Computed properties of NbMo (I41/amd)

NbMo was modelled from NbMo (Cmmm; itself made from Mo by substitution) by rearranging the Nb and Mo atoms into a pattern of space group I41/amd.

Method
We optimised the atoms and lattice with plane-wave LDA in Quantum ESPRESSO, keeping the symmetry. For comparison we relaxed it with the machine-learned potential MACE-MPA-0.

Computing times, on virtual CPUs of a shared server
Method | k-points | One run
LDA (Quantum ESPRESSO) | 8×8×8 | 1.8 min on 6 CPUs
MACE-MPA-0 | n/a | under 1 s on 1 CPU
One run is the wall time to compute the 8-atom cell from scratch, at fixed geometry with those k-points, plus any analysis of its bands, orbitals and charges, which differs between methods.

The density of states is a broadened average over interpolated bands, and can be 20% or more from the value at the Fermi level itself. The k-mesh alone can make changes of about 3% in the density of states, so its trend here is hardly resolved.

Structure
The crystal is tetragonal (I41/amd). Its primitive cell in POSCAR format:
NbMo
1.0
1.8453 2.5815 -4.4859
-1.8074 -2.6082 -4.4859
-5.4947 -0.0128 -0.0261
Nb Mo
4 4
Direct
0.5 0 0
0.5 0 0.5
0 0.5 0
0 0 0
0 0.5 0.5
0 0 0.5
0.5 0.5 0
0.5 0.5 0.5

Stability
At 0 K, MACE-MPA-0 finds no imaginary vibration in a supercell of 64 atoms. In LDA another ordering, of space group Pm-3m, lies 40 meV/atom lower.

Properties
Formation energy (eV/atom): LDA gives −0.088, MACE-MPA-0 gives −0.068
Volume per atom (Å³): LDA gives 15.96, MACE-MPA-0 gives 16.77
Bulk modulus (GPa): MACE-MPA-0 gives 249
Density of states within 0.4 eV of E_F (states/eV per atom): LDA gives 0.65

It has no band gap in LDA, and the states at the Fermi level are mainly Mo d and Nb d.

Experiment
A sample of this composition has been made, with a cell that fits Im-3m (Goud, 2023).